Relaxed structures from a DFT study of interstitial F in BN (F-43m)

They can include metastable forms and reference structures, such as a clean host or a free molecule. Learned potentials proposed many of the starting structures, and made any amorphous part.

A periodic cell (B140FN140, charge +1), relaxed in r2SCAN:
281
Lattice="0 -10.829 -7.2194 10.829 7.2194 0 7.2194 0 10.829" pbc="T T T"
N 0.934 -9.912 -6.331
N 9.925 -4.512 -6.322
N 2.737 -8.032 -6.23
B 3.642 -8.991 -5.353
B 1.81 -7.173 -5.366
B 5.432 -7.201 -5.395
B 7.225 -5.406 -5.407
B 9.025 -3.606 -5.414
B 10.833 -1.8 -5.413
N 2.717 -9.912 -4.505
N 0.905 -8.112 -4.504
N 4.532 -8.1 -4.48
N 2.713 -6.29 -4.482
N 6.326 -6.306 -4.499
N 4.518 -4.503 -4.501
N 8.126 -4.505 -4.509
N 6.317 -2.701 -4.506
N 9.932 -2.704 -4.516
B 1.806 -9.015 -3.6
B 3.617 -7.202 -3.586
B 7.228 -7.212 -3.6
B 1.801 -5.406 -3.598
B 5.42 -5.406 -3.597
B 9.028 -5.409 -3.607
B 3.607 -3.611 -3.607
B 7.221 -3.604 -3.604
B 10.833 -3.605 -3.612
B 5.411 -1.8 -3.605
B 9.025 -1.803 -3.609
B 10.824 0.001 -3.605
N 2.709 -8.114 -2.7
N 6.326 -8.116 -2.696
N 4.518 -6.307 -2.692
N 8.128 -6.313 -2.701
N 2.704 -4.507 -2.7
N 6.319 -4.504 -2.698
N 9.93 -4.508 -2.708
N 4.503 -2.696 -2.698
N 8.122 -2.703 -2.704
N 11.732 -2.703 -2.708
N 6.312 -0.898 -2.702
N 9.924 -0.902 -2.705
N 8.115 0.897 -2.707
N 11.727 0.904 -2.703
B 3.609 -9.021 -1.801
B 5.42 -7.214 -1.794
B 3.61 -5.41 -1.796
B 7.224 -5.411 -1.799
B 10.832 -5.411 -1.807
B 1.789 -3.622 -1.813
B 5.413 -3.604 -1.797
B 9.027 -3.607 -1.803
B 12.633 -3.607 -1.807
B 3.587 -1.808 -1.802
B 7.22 -1.801 -1.8
B 10.829 -1.803 -1.803
B 5.42 0.007 -1.798
B 9.021 -0.002 -1.802
B 12.632 0.003 -1.799
B 7.216 1.799 -1.804
B 10.819 1.798 -1.806
N 0.749 -1.052 -0.976
N 4.514 -8.119 -0.899
N 8.127 -8.128 -0.898
N 2.706 -6.314 -0.899
N 6.324 -6.316 -0.894
N 9.93 -6.317 -0.902
N 4.511 -4.507 -0.897
N 8.125 -4.51 -0.899
N 11.732 -4.51 -0.905
N 2.695 -2.707 -0.908
N 6.315 -2.701 -0.897
N 9.928 -2.706 -0.901
N 13.534 -2.705 -0.905
N 4.503 -0.869 -0.89
N 8.121 -0.902 -0.898
N 11.731 -0.901 -0.901
N 6.319 0.907 -0.891
N 9.922 0.899 -0.9
N 8.107 2.693 -0.9
N 11.723 2.703 -0.903
N 9.874 4.461 -0.911
B 5.409 -9.027 -0.004
B 3.609 -7.218 0.003
B 7.226 -7.222 0.005
B 5.417 -5.414 0.004
B 9.029 -5.413 0.002
B 12.634 -5.411 -0.006
B 3.608 -3.61 0.003
B 7.222 -3.609 0.004
B 10.831 -3.607 -0.001
B 14.432 -3.611 -0.008
B 1.779 -1.833 -0.024
B 5.42 -1.805 0.01
B 9.027 -1.806 0.003
B 12.633 -1.804 0
B 7.226 -0.002 0.009
B 10.828 -0.002 0.002
B 5.468 1.83 0.034
B 9.021 1.799 0.004
B 12.631 1.803 0.001
B 7.23 3.617 0.007
B 10.814 3.594 -0.003
B 9.012 5.405 -0.003
B 3.768 0.042 0.133
N 6.327 -8.131 0.907
N 4.515 -6.319 0.903
N 8.13 -6.321 0.907
N 11.737 -6.315 0.903
N 2.705 -4.511 0.901
N 6.319 -4.513 0.904
N 9.931 -4.513 0.903
N 13.536 -4.511 0.898
N 4.51 -2.702 0.902
N 8.125 -2.71 0.905
N 11.733 -2.707 0.902
N 15.337 -2.71 0.896
N 2.721 -0.871 0.894
N 6.325 -0.902 0.914
N 9.927 -0.904 0.905
N 13.536 -0.902 0.902
N 8.124 0.902 0.911
N 11.73 0.902 0.904
N 6.341 2.724 0.923
N 9.923 2.702 0.906
N 8.124 4.517 0.909
N 11.727 4.51 0.898
N 4.602 0.932 0.994
B 7.216 -9.046 1.804
B 5.417 -7.223 1.805
B 9.036 -7.212 1.809
B 3.609 -5.417 1.804
B 7.223 -5.416 1.805
B 10.837 -5.407 1.804
B 5.415 -3.613 1.805
B 9.028 -3.612 1.804
B 12.636 -3.607 1.802
B 16.229 -3.621 1.789
B 3.611 -1.801 1.807
B 7.226 -1.811 1.809
B 10.83 -1.806 1.804
B 14.437 -1.805 1.802
B 1.816 0.014 1.806
B 9.028 -0.004 1.809
B 12.634 -0.001 1.804
B 7.238 1.81 1.823
B 10.829 1.802 1.807
B 9.03 3.612 1.81
B 12.632 3.608 1.803
B 10.831 5.418 1.803
B 5.463 0.004 1.856
N 6.316 -9.936 2.697
N 8.155 -8.13 2.715
N 6.322 -6.323 2.706
N 9.939 -6.312 2.714
N 4.51 -4.515 2.703
N 8.124 -4.516 2.705
N 11.738 -4.509 2.708
N 15.341 -4.513 2.703
N 6.315 -2.712 2.704
N 9.929 -2.711 2.707
N 13.539 -2.707 2.706
N 4.518 -0.901 2.713
N 8.126 -0.907 2.711
N 11.732 -0.904 2.707
N 15.343 -0.906 2.705
N 6.345 0.907 2.738
N 9.928 0.9 2.71
N 13.536 0.901 2.706
N 8.131 2.712 2.717
N 11.731 2.707 2.706
N 9.931 4.517 2.708
N 13.534 4.516 2.7
N 11.736 6.325 2.699
B 7.22 -7.216 3.614
B 10.857 -7.165 3.642
B 5.412 -5.419 3.606
B 9.026 -5.413 3.61
B 12.648 -5.397 3.616
B 7.215 -3.618 3.603
B 10.832 -3.609 3.608
B 14.441 -3.605 3.609
B 5.411 -1.813 3.608
B 9.025 -1.813 3.606
B 12.635 -1.805 3.607
B 16.242 -1.805 3.608
B 3.611 0.002 3.613
B 7.231 -0.005 3.621
B 10.83 -0.004 3.608
B 14.438 -0.002 3.607
B 5.429 1.812 3.63
B 9.031 1.804 3.613
B 12.633 1.803 3.607
B 10.832 3.611 3.608
B 14.435 3.607 3.604
B 12.633 5.419 3.604
B 9.066 -8.868 3.735
N 8.123 -6.314 4.517
N 11.752 -6.291 4.531
N 6.311 -4.52 4.506
N 9.93 -4.518 4.508
N 13.544 -4.502 4.518
N 4.504 -2.714 4.505
N 8.117 -2.721 4.501
N 11.734 -2.708 4.511
N 15.344 -2.706 4.511
N 6.31 -0.91 4.505
N 9.926 -0.91 4.51
N 13.535 -0.903 4.511
N 17.151 -0.905 4.508
N 4.509 0.906 4.51
N 8.128 0.899 4.519
N 11.73 0.899 4.511
N 15.339 0.898 4.508
N 9.929 2.707 4.513
N 13.533 2.705 4.507
N 11.732 4.515 4.508
N 13.533 6.319 4.506
B 7.211 -5.42 5.41
B 10.835 -5.398 5.43
B 5.403 -3.621 5.404
B 9.018 -3.63 5.398
B 12.638 -3.602 5.42
B 7.202 -1.826 5.392
B 10.828 -1.813 5.406
B 14.438 -1.803 5.415
B 5.397 -0.007 5.398
B 9.02 -0.012 5.403
B 12.632 -0.002 5.412
B 16.241 -0.003 5.413
B 7.22 1.803 5.413
B 10.831 1.804 5.407
B 14.435 1.801 5.409
B 9.029 3.611 5.416
B 12.633 3.61 5.407
B 14.429 5.41 5.404
N 8.113 -4.525 6.307
N 6.3 -2.724 6.301
N 9.92 -2.736 6.292
N 8.099 -0.929 6.286
N 11.724 -0.903 6.319
N 15.34 -0.903 6.317
N 6.292 0.895 6.292
N 9.923 0.895 6.311
N 13.531 0.899 6.316
N 17.14 0.896 6.313
N 11.73 2.705 6.315
N 15.332 2.698 6.31
N 13.53 4.509 6.311
N 15.324 6.31 6.302
B 7.197 -3.64 7.198
B 8.997 -1.875 7.151
B 7.152 -0.027 7.152
B 10.812 -0.005 7.201
B 14.436 -0.001 7.22
B 9.025 1.788 7.202
B 12.636 1.806 7.211
B 16.233 1.794 7.214
B 10.835 3.616 7.211
B 14.431 3.603 7.21
B 16.213 5.395 7.194
N 9.88 -0.968 8.044
N 8.062 0.859 8.049
N 8.089 -2.751 8.09
N 6.273 -0.932 8.087
N 11.721 0.904 8.131
N 9.933 2.699 8.129
N 13.533 2.706 8.121
N 17.129 2.689 8.114
N 15.324 4.499 8.112
B 8.736 -0.288 8.718
B 7.116 -1.906 8.986
B 10.923 1.898 9.004
B 12.664 3.64 9.025
B 16.212 3.578 9.017
B 14.44 5.418 9.018
F 9.336 0.279 9.821
N 13.551 4.527 9.931
N 11.786 2.761 9.956
N 10.255 1.235 10.188
B 18.021 7.197 10.802

A periodic cell (B140FN140, net moment 1 μB), relaxed in r2SCAN with forces of up to 0.15 eV/Å left:
281
Lattice="0 -10.829 -7.2194 10.829 7.2194 0 7.2194 0 10.829" pbc="T T T"
N 0.919 -9.912 -6.314
N 2.707 -8.128 -6.304
N 9.985 -4.455 -6.325
B 3.56 -9.058 -5.379
B 1.805 -7.221 -5.407
B 7.247 -5.393 -5.448
B 9.041 -3.594 -5.416
B 10.834 -1.8 -5.411
B 5.311 -7.263 -5.332
N 2.679 -9.947 -4.487
N 0.901 -8.122 -4.504
N 2.704 -6.319 -4.503
N 6.323 -6.343 -4.538
N 4.521 -4.517 -4.517
N 8.129 -4.504 -4.514
N 6.323 -2.706 -4.513
N 9.93 -2.7 -4.506
N 4.417 -8.142 -4.413
B 1.787 -9.031 -3.59
B 3.568 -7.225 -3.562
B 7.213 -7.232 -3.613
B 1.81 -5.415 -3.612
B 5.422 -5.423 -3.62
B 9.021 -5.415 -3.61
B 3.619 -3.612 -3.614
B 7.224 -3.609 -3.61
B 10.823 -3.612 -3.603
B 5.42 -1.803 -3.609
B 9.025 -1.801 -3.605
B 10.829 0 -3.606
N 2.676 -8.126 -2.674
N 6.305 -8.131 -2.698
N 4.509 -6.317 -2.701
N 8.118 -6.32 -2.709
N 2.714 -4.514 -2.71
N 6.32 -4.518 -2.713
N 9.922 -4.515 -2.703
N 4.519 -2.711 -2.711
N 8.121 -2.706 -2.704
N 11.718 -2.712 -2.694
N 6.32 -0.898 -2.702
N 9.924 -0.901 -2.701
N 8.128 0.904 -2.712
N 11.734 0.901 -2.705
B 3.593 -9.027 -1.786
B 5.41 -7.22 -1.801
B 3.612 -5.413 -1.802
B 7.22 -5.418 -1.807
B 10.825 -5.419 -1.801
B 1.815 -3.609 -1.812
B 5.417 -3.614 -1.806
B 9.021 -3.611 -1.801
B 12.625 -3.614 -1.795
B 3.617 -1.809 -1.809
B 7.219 -1.804 -1.8
B 10.82 -1.806 -1.794
B 5.421 0.008 -1.796
B 9.021 0.001 -1.801
B 12.62 -0.002 -1.787
B 7.243 1.835 -1.823
B 10.842 1.807 -1.815
N 8.26 2.763 -1.076
N 4.507 -8.119 -0.899
N 8.124 -8.122 -0.903
N 2.704 -6.315 -0.897
N 6.317 -6.317 -0.902
N 9.928 -6.32 -0.899
N 4.513 -4.513 -0.901
N 8.122 -4.515 -0.9
N 11.727 -4.517 -0.896
N 2.711 -2.711 -0.905
N 6.317 -2.711 -0.901
N 9.921 -2.71 -0.895
N 13.526 -2.706 -0.894
N 0.922 -0.89 -0.913
N 4.51 -0.911 -0.901
N 8.116 -0.901 -0.896
N 11.719 -0.903 -0.888
N 6.32 0.926 -0.876
N 9.927 0.904 -0.904
N 11.737 2.709 -0.909
N 9.979 4.548 -0.94
B 7.54 3.877 -0.266
B 5.418 -9.017 -0.005
B 3.607 -7.216 0.003
B 7.223 -7.218 -0.002
B 5.416 -5.415 0.001
B 9.026 -5.417 0.003
B 12.635 -5.415 0.002
B 3.609 -3.614 0.001
B 7.219 -3.613 0.002
B 10.826 -3.612 0.007
B 14.441 -3.599 -0.006
B 1.799 -1.815 -0.003
B 5.41 -1.813 0.004
B 9.018 -1.805 0.006
B 12.627 -1.804 0.008
B 3.569 -0.046 0.005
B 7.21 0.002 0.015
B 10.82 0.001 0.007
B 5.31 1.721 0.042
B 9.032 1.824 -0.026
B 12.631 1.807 0.001
B 10.836 3.621 -0.016
B 9.123 5.521 -0.029
F 7.264 2.989 0.643
N 8.267 4.694 0.843
N 6.322 -8.116 0.899
N 4.512 -6.316 0.904
N 8.126 -6.318 0.904
N 11.743 -6.322 0.912
N 2.704 -4.514 0.904
N 6.318 -4.515 0.905
N 9.93 -4.517 0.908
N 13.543 -4.497 0.889
N 4.506 -2.716 0.907
N 8.12 -2.712 0.908
N 11.729 -2.708 0.909
N 15.346 -2.692 0.892
N 2.681 -0.933 0.909
N 6.303 -0.916 0.915
N 9.919 -0.903 0.908
N 13.533 -0.898 0.904
N 4.417 0.803 0.925
N 8.09 0.892 0.918
N 11.725 0.906 0.904
N 9.918 2.72 0.888
N 11.727 4.509 0.9
N 5.847 2.349 1.256
B 7.23 -9.015 1.799
B 5.418 -7.217 1.803
B 9.031 -7.219 1.806
B 7.223 -5.417 1.806
B 10.838 -5.42 1.811
B 5.413 -3.616 1.808
B 9.027 -3.614 1.808
B 12.638 -3.607 1.806
B 16.263 -3.582 1.783
B 3.593 -1.828 1.814
B 7.216 -1.814 1.813
B 10.826 -1.804 1.808
B 14.442 -1.796 1.801
B 5.377 -0.059 1.839
B 1.793 -0.012 1.814
B 9.009 -0.002 1.808
B 12.63 0.004 1.806
B 10.817 1.807 1.802
B 14.438 1.804 1.806
B 9.034 3.638 1.785
B 12.627 3.603 1.806
B 10.838 5.423 1.803
B 7.112 1.687 1.921
N 6.333 -9.909 2.698
N 8.13 -8.118 2.706
N 6.32 -6.318 2.708
N 9.934 -6.321 2.711
N 4.511 -4.516 2.71
N 8.127 -4.517 2.709
N 11.746 -4.521 2.711
N 15.372 -4.468 2.676
N 6.315 -2.717 2.715
N 9.933 -2.714 2.709
N 13.541 -2.7 2.703
N 4.488 -0.938 2.731
N 8.12 -0.917 2.72
N 11.73 -0.9 2.707
N 15.344 -0.898 2.705
N 9.917 0.904 2.706
N 13.535 0.903 2.708
N 8.093 2.693 2.719
N 11.723 2.705 2.706
N 9.928 4.515 2.707
N 13.526 4.498 2.714
N 11.727 6.311 2.716
N 6.281 0.799 2.81
B 7.254 -10.798 3.603
B 9.033 -9.021 3.611
B 7.226 -7.219 3.608
B 10.832 -7.226 3.618
B 5.418 -5.417 3.61
B 9.032 -5.419 3.61
B 12.659 -5.42 3.619
B 7.225 -3.616 3.611
B 10.84 -3.615 3.609
B 14.453 -3.594 3.597
B 5.409 -1.827 3.626
B 9.03 -1.813 3.612
B 12.637 -1.801 3.608
B 16.253 -1.797 3.605
B 3.592 -0.019 3.63
B 10.826 0.002 3.607
B 14.44 0.002 3.609
B 9.011 1.804 3.611
B 12.63 1.803 3.609
B 10.824 3.607 3.611
B 14.435 3.6 3.615
B 12.627 5.406 3.617
B 7.212 -0.049 3.657
B 5.378 1.774 3.666
N 8.128 -6.32 4.512
N 11.736 -6.333 4.521
N 6.322 -4.517 4.512
N 9.939 -4.518 4.509
N 13.549 -4.504 4.503
N 4.508 -2.72 4.521
N 8.131 -2.715 4.512
N 11.74 -2.707 4.509
N 15.351 -2.7 4.508
N 6.315 -0.935 4.542
N 9.932 -0.904 4.511
N 13.54 -0.9 4.511
N 17.152 -0.9 4.511
N 4.489 0.883 4.544
N 8.122 0.891 4.523
N 11.731 0.903 4.511
N 15.344 0.902 4.512
N 9.924 2.705 4.512
N 13.533 2.703 4.514
N 11.727 4.507 4.516
N 13.525 6.306 4.525
B 7.229 -5.418 5.41
B 10.834 -5.419 5.416
B 5.421 -3.616 5.415
B 9.041 -3.614 5.406
B 12.642 -3.608 5.412
B 7.229 -1.818 5.422
B 10.838 -1.805 5.411
B 14.444 -1.802 5.413
B 5.412 -0.01 5.428
B 9.032 -0.002 5.417
B 12.637 0.002 5.414
B 16.248 -0.001 5.412
B 7.219 1.801 5.417
B 10.83 1.805 5.414
B 14.441 1.803 5.414
B 9.023 3.608 5.413
B 12.632 3.607 5.416
B 14.437 5.409 5.419
N 8.143 -4.513 6.3
N 6.332 -2.712 6.311
N 9.941 -2.709 6.311
N 8.134 -0.905 6.315
N 11.739 -0.901 6.316
N 15.344 -0.901 6.317
N 6.319 0.903 6.317
N 9.935 0.903 6.318
N 13.54 0.903 6.318
N 17.152 0.899 6.311
N 11.734 2.707 6.319
N 15.348 2.705 6.315
N 13.536 4.511 6.318
N 15.342 6.319 6.316
B 7.256 -3.61 7.192
B 9.043 -1.803 7.212
B 7.232 0.006 7.212
B 10.839 0.002 7.219
B 14.443 0.001 7.221
B 9.031 1.807 7.217
B 12.639 1.806 7.22
B 16.26 1.804 7.207
B 10.834 3.608 7.223
B 14.45 3.618 7.209
B 16.261 5.428 7.2
N 8.147 -2.702 8.106
N 6.335 -0.888 8.105
N 9.94 -0.9 8.118
N 8.131 0.909 8.115
N 11.74 0.905 8.126
N 9.932 2.707 8.123
N 13.546 2.714 8.117
N 17.203 2.712 8.069
N 15.37 4.538 8.084
B 16.339 3.635 8.923
B 7.253 -1.786 9.002
B 9.035 0.006 9.017
B 10.833 1.804 9.027
B 12.657 3.6 9.031
B 14.466 5.463 8.977
N 9.927 0.898 9.925
N 11.734 2.699 9.942
N 13.582 4.547 9.892

A periodic cell (B64FN64, net moment 1 μB), relaxed in r2SCAN:
129
Lattice="-7.2194 0 7.2194 0 7.2194 7.2194 -7.2194 7.2194 0" pbc="T T T"
B -1.761 0.057 1.777
B -3.586 1.861 1.781
B -5.404 3.643 1.8
B -7.206 5.452 1.796
N -2.692 2.748 2.692
N -4.503 4.545 2.7
N -6.306 6.352 2.699
N -8.094 8.169 2.69
B -3.516 0.124 3.577
B -5.394 1.848 3.595
B -1.803 1.827 3.6
B -7.209 3.646 3.603
B -3.597 3.644 3.602
B -0.083 3.575 3.64
B -5.404 5.45 3.603
B -9.007 5.463 3.588
B -7.207 7.256 3.601
N -4.498 2.743 4.503
N -6.306 4.547 4.503
N -2.7 4.539 4.512
N -8.11 6.353 4.501
N -4.503 6.351 4.505
N -6.315 8.15 4.512
N -9.887 8.182 4.503
N -8.183 9.883 4.522
N -6.766 11.425 4.85
B -5.383 0.052 5.378
B -7.206 1.844 5.403
B -3.599 1.838 5.411
B -5.402 3.646 5.407
B -1.834 3.618 5.435
B -9.021 3.651 5.401
B -7.21 5.449 5.405
B -10.812 5.472 5.391
B -3.597 5.452 5.409
B -9.014 7.246 5.412
B -5.405 7.253 5.409
B -7.238 9.008 5.438
B -0.083 5.414 5.479
B -5.508 10.753 5.522
N -6.303 2.745 6.305
N -8.113 4.549 6.304
N -4.498 4.547 6.308
N -9.918 6.346 6.314
N -6.308 6.349 6.309
N -2.692 6.359 6.303
N -8.127 8.126 6.332
N -11.721 8.156 6.311
N -4.502 8.158 6.306
N -9.933 9.944 6.325
N -6.339 9.864 6.406
N -8.185 11.749 6.388
B -7.196 0.036 7.197
B -5.4 1.841 7.212
B -9.006 1.851 7.202
B -10.828 3.649 7.208
B -7.206 3.649 7.207
B -3.598 3.642 7.214
B -12.63 5.439 7.208
B -9.014 5.443 7.218
B -5.395 5.458 7.203
B -1.802 5.452 7.226
B -10.825 7.246 7.217
B -7.211 7.235 7.228
B -3.587 7.272 7.191
B -9.026 9.039 7.232
B -5.407 9.024 7.248
B -7.238 10.835 7.264
N -8.103 2.752 8.11
N -9.919 4.546 8.113
N -6.3 4.554 8.106
N -11.727 6.348 8.114
N -8.108 6.338 8.13
N -4.477 6.377 8.077
N -9.923 8.144 8.126
N -6.306 8.139 8.13
N -13.519 8.161 8.109
N -2.681 8.173 8.096
N -8.126 9.938 8.143
N -11.72 9.959 8.112
N -4.501 9.963 8.113
N -9.884 11.769 8.086
N -6.315 11.758 8.12
N -8.094 13.579 8.102
B -3.515 5.474 8.924
B -7.194 1.857 9.017
B -9.012 3.649 9.015
B -5.381 3.677 8.998
B -10.822 5.447 9.018
B -7.191 5.435 9.027
B -9.014 7.242 9.031
B -12.624 7.255 9.018
B -5.382 7.283 8.987
B -7.21 9.044 9.036
B -10.825 9.054 9.024
B -9.013 10.86 9.023
N -11.585 11.82 9.741
N -8.112 4.542 9.932
N -9.92 6.345 9.925
N -6.268 6.371 9.897
N -8.107 8.141 9.932
N -11.727 8.156 9.923
N -4.478 8.19 9.893
N -13.515 9.992 9.94
N -9.916 9.956 9.922
N -6.306 9.96 9.921
N -8.11 11.767 9.916
N -9.868 13.605 9.883
B -5.089 5.707 10.563
B -9.015 5.444 10.829
B -7.191 7.244 10.836
B -10.822 7.253 10.825
B -12.629 9.064 10.833
B -9.014 9.054 10.827
B -10.809 10.88 10.796
F -12.553 12.015 11.455
N -8.112 6.339 11.731
N -9.918 8.157 11.723
N -6.3 8.163 11.716
N -11.747 9.95 11.735
N -8.113 9.965 11.721
N -9.923 11.78 11.707
N -11.591 13.739 11.671
B -9.012 7.258 12.623
B -10.828 9.064 12.621
N -8.103 8.161 13.519
N -9.919 9.97 13.519
N -11.749 11.755 13.537
N -13.517 13.55 13.499

A periodic cell (B64FN64, charge +1), relaxed in HSE06:
129
Lattice="-7.2194 0 7.2194 0 7.2194 7.2194 -7.2194 7.2194 0" pbc="T T T"
B -5.422 7.205 1.784
N -2.702 2.706 2.69
N -4.511 4.503 2.687
N -6.322 6.303 2.687
N -8.124 8.116 2.69
B -5.414 1.806 3.608
B -1.803 1.803 3.598
B -3.607 3.606 3.598
B 0 3.602 3.603
B -5.415 5.402 3.586
B -1.807 5.409 3.602
B -10.82 7.214 3.608
B -7.224 7.211 3.585
B -3.627 7.187 3.581
B -5.439 8.999 3.582
N -4.512 2.707 4.503
N -6.328 4.504 4.504
N -2.706 4.505 4.499
N -8.122 6.301 4.504
N -4.524 6.296 4.494
N -9.92 8.117 4.504
N -6.33 8.102 4.494
N -8.121 9.92 4.5
B -3.606 1.803 5.406
B -5.407 3.611 5.407
B -1.804 3.604 5.404
B -3.61 5.405 5.401
B -0.003 5.407 5.405
B -7.139 5.488 5.378
B -9.016 7.22 5.407
B -5.417 7.209 5.399
B -1.818 7.201 5.394
B -3.703 8.925 5.368
B -7.221 9.017 5.401
B -5.427 10.811 5.394
F -8.715 3.875 6.215
N -6.322 2.731 6.313
N -4.508 4.51 6.312
N -9.897 6.305 6.312
N -6.284 6.343 6.332
N -2.711 6.307 6.303
N -11.729 8.117 6.306
N -8.115 8.119 6.311
N -4.55 8.078 6.303
N -9.924 9.92 6.306
N -6.32 9.915 6.303
N -8.122 11.724 6.305
N -7.812 4.819 6.55
B -5.369 5.425 7.237
B -1.806 5.406 7.206
B -10.831 7.214 7.211
B -3.609 7.208 7.209
B -0.004 7.21 7.205
B -7.202 7.257 7.236
B -12.633 9.015 7.212
B -9.025 9.02 7.21
B -5.419 9.018 7.21
B -1.827 8.99 7.185
B -10.825 10.819 7.21
B -7.221 10.821 7.207
B -3.636 10.8 7.183
B -5.418 12.624 7.205
B -7.063 3.64 7.335
B -8.987 5.559 7.328
N -8.109 2.728 8.1
N -9.897 4.515 8.094
N -11.732 6.304 8.1
N -4.492 6.32 8.127
N -13.542 8.115 8.101
N -9.929 8.113 8.108
N -6.305 8.133 8.126
N -2.706 8.115 8.11
N -11.733 9.917 8.109
N -8.123 9.919 8.11
N -4.512 9.922 8.109
N -9.927 11.723 8.11
N -6.318 11.722 8.106
N -8.124 13.528 8.105
N -6.236 4.532 8.192
N -8.096 6.388 8.188
B -7.222 1.799 9.009
B -9.013 3.613 9.015
B -10.828 5.404 9.006
B -9.026 7.238 9.044
B -5.4 7.226 9.031
B -1.802 7.211 9.012
B -10.843 9.002 8.998
B -7.219 9.025 9.019
B -3.606 9.022 9.016
B -12.606 10.82 9.046
B -9.031 10.814 9.004
B -5.416 10.823 9.012
B -10.817 12.627 9.021
B -7.221 12.625 9.004
B -7.193 5.435 9.071
N -8.114 4.514 9.922
N -9.931 6.303 9.909
N -6.298 6.328 9.944
N -11.746 8.1 9.9
N -8.124 8.114 9.916
N -4.504 8.122 9.926
N -13.543 9.916 9.912
N -9.948 9.899 9.89
N -6.32 9.925 9.919
N -11.731 11.724 9.919
N -8.127 11.719 9.906
N -9.919 13.527 9.921
B -7.217 7.221 10.835
B -9.048 8.964 10.767
B -10.881 10.798 10.77
B -7.236 10.82 10.801
B -12.626 12.629 10.837
B -9.024 12.611 10.803
N -8.163 9.864 11.65
N -8.123 6.312 11.72
N -9.956 8.076 11.691
N -6.319 8.127 11.734
N -11.771 9.892 11.692
N -13.537 11.724 11.721
N -9.98 11.687 11.657
N -11.72 13.529 11.733
B -9.305 10.543 12.331
B -7.239 9.017 12.627
B -10.831 12.61 12.63
B -12.633 14.434 12.633
N -8.133 8.113 13.515
N -10.075 9.772 13.456
N -11.734 11.715 13.516
N -13.539 13.528 13.523

A periodic cell (B64FN64, net moment 1 μB), relaxed in HSE06:
129
Lattice="-7.2194 0 7.2194 0 7.2194 7.2194 -7.2194 7.2194 0" pbc="T T T"
B -1.785 0.033 1.754
N -2.696 2.716 2.674
N -4.498 4.523 2.669
N -6.308 6.327 2.668
N -8.111 8.126 2.677
B -1.8 1.806 3.581
B -3.595 3.618 3.575
B -5.401 5.427 3.571
B -7.209 7.222 3.581
N -4.495 2.719 4.472
N -6.299 4.528 4.472
N -2.697 4.518 4.476
N -8.113 6.325 4.476
N -4.495 6.331 4.47
N -9.922 8.125 4.477
N -6.302 8.116 4.492
N -8.118 9.922 4.489
B -7.176 1.832 5.359
B -3.6 1.812 5.38
B -9.001 3.639 5.363
B -5.391 3.632 5.379
B -1.8 3.613 5.388
B -7.207 5.426 5.377
B -3.578 5.452 5.363
B -9.017 7.225 5.381
B -5.385 7.214 5.39
B -7.209 9.019 5.393
N -2.569 6.377 6.116
N -6.29 2.725 6.273
N -8.106 4.526 6.275
N -4.494 4.546 6.301
N -9.918 6.323 6.282
N -6.307 6.317 6.293
N -11.72 8.13 6.281
N -8.115 8.123 6.288
N -4.462 8.152 6.259
N -9.922 9.933 6.285
N -6.303 9.918 6.295
N -8.113 11.735 6.287
B -3.284 7.485 6.929
B -5.402 1.814 7.183
B -8.929 1.905 7.158
B -7.217 3.604 7.182
B -3.606 3.62 7.195
B -5.499 5.348 7.218
B -9.012 5.422 7.183
B -1.788 5.44 7.162
B -10.819 7.227 7.185
B -7.211 7.22 7.191
B -9.017 9.031 7.188
B -5.386 9.023 7.199
B -7.209 10.832 7.191
F -3.533 6.603 7.841
N -2.56 8.305 8.032
N -8.08 2.742 8.085
N -6.379 4.441 8.104
N -9.913 4.52 8.085
N -11.72 6.326 8.086
N -8.115 6.317 8.093
N -13.524 8.131 8.085
N -9.917 8.128 8.087
N -6.307 8.115 8.093
N -11.729 9.927 8.094
N -8.114 9.935 8.087
N -4.495 9.941 8.079
N -9.944 11.729 8.097
N -6.308 11.743 8.084
N -8.117 13.559 8.072
N -4.958 5.977 8.427
B -7.208 1.807 8.994
B -9.012 3.616 8.993
B -10.816 5.423 8.989
B -7.247 5.396 9.017
B -12.624 7.227 8.989
B -9.012 7.228 8.991
B -10.819 9.03 8.992
B -7.207 9.034 8.986
B -3.576 9.051 8.959
B -12.651 10.787 9.02
B -9.023 10.841 8.986
B -5.401 10.842 8.986
B -7.215 12.648 8.984
B -5.499 7.188 9.062
B -10.921 12.527 9.102
N -8.128 4.504 9.908
N -9.913 6.325 9.89
N -11.72 8.127 9.892
N -8.107 8.135 9.885
N -4.492 8.107 9.861
N -13.54 9.905 9.915
N -9.916 9.934 9.89
N -6.298 9.938 9.881
N -8.114 11.747 9.883
N -9.942 13.532 9.903
N -6.379 6.308 9.97
N -11.753 11.642 9.988
B -7.221 3.599 10.814
B -9.014 5.42 10.797
B -10.809 7.235 10.787
B -7.218 7.229 10.809
B -3.605 7.216 10.791
B -12.624 9.014 10.81
B -9.001 9.048 10.775
B -5.39 9.032 10.779
B -10.821 10.802 10.831
B -7.202 10.847 10.784
B -12.652 12.613 10.845
B -9.022 12.647 10.791
N -8.083 6.326 11.672
N -6.29 8.137 11.684
N -9.892 8.153 11.663
N -11.72 9.918 11.713
N -8.096 9.95 11.68
N -13.541 11.716 11.726
N -9.916 11.741 11.695
N -11.729 13.536 11.703
B -8.932 7.251 12.513
B -7.209 5.419 12.607
B -5.402 7.229 12.598
B -10.796 9.062 12.571
B -12.626 10.822 12.619
B -10.82 12.64 12.601
N -8.064 8.163 13.467
N -9.892 9.969 13.476
N -11.722 11.739 13.503
N -13.525 13.546 13.5
B -7.202 7.241 14.392
B -10.81 10.846 14.397
B -12.624 12.644 14.405
